Trigonal Al2B5N4P3 from first principles

This crystal was built from Al2B5N4As3 (R3m; itself made from BN by substitution) by replacing As by P.

VASP relaxed the cell in r2SCAN+rVV10, with PBE PAW potentials (B, N, Al, P), a 520 eV cutoff, Gaussian smearing of 0.1 eV.

Computing times, on virtual CPUs of a shared Intel Xeon server
Method | k-points | One run
r2SCAN+rVV10 (VASP) | 13×13×13 | 5 min on 16 CPUs
One run is the wall time to compute the 14-atom cell from scratch, at fixed geometry with those k-points, plus any analysis of its bands, orbitals and charges, which differs between methods.

A machine-learned potential finds that this structure, once disturbed, distorts and gains at least 35 meV per atom. The formation energy's elemental references include orthorhombic P. The density of states is a broadened average over interpolated bands, and can be 20% or more from the value at the Fermi level itself.

The crystal is trigonal (R3m). Its primitive cell in POSCAR format:
Al2B5N4P3
1.0
1.4188 2.4575 0
-1.4188 2.4575 0
0 -1.6383 19.4917
B N Al P
5 4 2 3
Direct
0.0242 0.0242 0.0727
0.8445 0.8445 0.5335
0.1421 0.1421 0.4264
0.4278 0.4278 0.2835
0.7261 0.7261 0.1782
0.8702 0.8702 0.6106
0.1685 0.1685 0.5056
0.7526 0.7526 0.2577
0.0508 0.0508 0.1524
0.2996 0.2996 0.8989
0.55 0.55 0.65
0.342 0.342 0.0259
0.5902 0.5902 0.7706
0.4613 0.4613 0.384

Formation energy (eV/atom): r2SCAN+rVV10 gives −0.512
Volume per atom (Å³): r2SCAN+rVV10 gives 9.71
Density of states within 0.4 eV of E_F (states/eV per atom): r2SCAN+rVV10 gives 0.10

It has no band gap in r2SCAN+rVV10, and the states at the Fermi level are mainly P p and B p.